Ca3LaGe8 (P-4m2)

The starting structure is that of Ca3LaSi8 (P-4m2), with Si replaced by Ge.

Method
VASP relaxed the cell in r2SCAN, with PBE PAW potentials (Ca_sv, Ge_d, La), a 500 eV cutoff, Gaussian smearing of 0.1 eV. A copy was also relaxed with PBE (VASP) and the machine-learned potential PET-OMAD-S.

Computing times, on virtual CPUs of a shared server
Method | k-points | One run
r2SCAN (VASP) | 7×7×3 | not given
r2SCAN (GPAW) | 7×7×3 | 16 min on 8 CPUs
PBE (VASP) | 7×7×3 | not given
PET-OMAD-S | n/a | under 1 s on 1 CPU
One run is the wall time to compute the 12-atom cell from scratch, at fixed geometry with those k-points, plus any analysis of its bands, orbitals and charges, which differs between methods.

A machine-learned potential finds that this structure, once disturbed, distorts and gains at least 18 meV per atom. The density of states is a broadened average over interpolated bands, and can be 20% or more from the value at the Fermi level itself. The k-mesh alone can make changes of about 3% in the density of states, so its trend here is hardly resolved.

Structure
{"space_group": "P-4m2 (No. 115)", "abc_angstrom": [4.531, 4.531, 13.848], "angles": [90, 90, 90], "sites": [["Ca", "1d", 0, 0, 0.5], ["Ca", "2g", 0, 0.5, 0.2527], ["Ge", "2e", 0, 0, 0.0874], ["Ge", "2f", 0.5, 0.5, 0.4127], ["Ge", "2g", 0.5, 0, 0.1652], ["Ge", "2g", 0.5, 0, 0.3396], ["La", "1b", 0.5, 0.5, 0]]}

Properties
Method | Formation energy (eV/atom) | Volume per atom (Å³) | Density of states within 0.4 eV of E_F (states/eV per atom)
r2SCAN | −0.526 | 23.70 | 0.29
PBE | −0.466 | 24.32 | 0.34
PET-OMAD-S | −0.509 | 22.98 | n/a

It has no band gap in r2SCAN.

Stability
At 0 K, PET-OMAD-S finds it unstable, with imaginary vibration at the zone centre (down to 48i cm⁻¹).